Relaxed structures: SnSi4C5

A uniaxial stress strained SnSi4C5 along [11-20]. Positive strain is tensile. Indices refer to the conventional cell of the ordered crystal (R3m). The atoms and the rest of the lattice relaxed, so that the only stress is the imposed one.

SnSi4C5 (R3m), -1.5% uniaxial strain along [11-20], relaxed in PBEsol (VASP):
{"group": "Cm", "cell": {"a": 5.518, "b": 3.127, "c": 13.209, "beta": 97.92}, "sites": [["C", "2a", 0.1059, 0.5, 0.8082], ["C", "2a", 0.1251, 0, 0.3792], ["C", "2a", 0.3733, 0.5, 0.6176], ["C", "2a", 0.3937, 0, 0.1917], ["C", "2a", 0.4995, 0.5, 0.9994], ["Si", "2a", 0.0565, 0.5, 0.6633], ["Si", "2a", 0.0772, 0, 0.2384], ["Si", "2a", 0.3473, 0, 0.0469], ["Si", "2a", 0.4533, 0.5, 0.8551], ["Sn", "2a", 0.3182, 0.5, 0.4503]]}

SnSi4C5 (R3m), +1.5% uniaxial strain along [11-20], relaxed in PBEsol (VASP):
{"group": "Cm", "cell": {"a": 5.48, "b": 3.222, "c": 13.175, "beta": 98.05}, "sites": [["C", "2a", 0.099, 0.5, 0.8078], ["C", "2a", 0.1283, 0, 0.3824], ["C", "2a", 0.372, 0.5, 0.6202], ["C", "2a", 0.4004, 0, 0.1916], ["C", "2a", 0.4998, 0.5, 0.0004], ["Si", "2a", 0.0501, 0, 0.1452], ["Si", "2a", 0.1494, 0.5, 0.9532], ["Si", "2a", 0.4182, 0.5, 0.7617], ["Si", "2a", 0.4478, 0, 0.3371], ["Sn", "2a", 0.1849, 0, 0.5505]]}

SnSi4C5 (R3m), +3% uniaxial strain along [11-20], relaxed in PBEsol (VASP):
{"group": "Cm", "cell": {"a": 5.46, "b": 3.27, "c": 13.157, "beta": 98.12}, "sites": [["C", "2a", 0.0006, 0, 0.9998], ["C", "2a", 0.0963, 0.5, 0.8085], ["C", "2a", 0.1295, 0, 0.3802], ["C", "2a", 0.3707, 0.5, 0.6176], ["C", "2a", 0.4047, 0, 0.1924], ["Si", "2a", 0.0501, 0.5, 0.6627], ["Si", "2a", 0.0843, 0, 0.2384], ["Si", "2a", 0.3523, 0, 0.0467], ["Si", "2a", 0.448, 0.5, 0.8546], ["Sn", "2a", 0.3136, 0.5, 0.4491]]}

SnSi4C5 (R3m), +3% uniaxial strain along [11-20], other dimensions held, relaxed in PBEsol (VASP):
{"group": "Cm", "cell": {"a": 5.499, "b": 3.27, "c": 13.192, "beta": 97.99}, "sites": [["C", "2a", 0.0005, 0, 0.9998], ["C", "2a", 0.098, 0.5, 0.8084], ["C", "2a", 0.1287, 0, 0.3803], ["C", "2a", 0.3714, 0.5, 0.6176], ["C", "2a", 0.4029, 0, 0.1924], ["Si", "2a", 0.0513, 0.5, 0.6627], ["Si", "2a", 0.0831, 0, 0.2384], ["Si", "2a", 0.3515, 0, 0.0468], ["Si", "2a", 0.4489, 0.5, 0.8547], ["Sn", "2a", 0.3137, 0.5, 0.449]]}
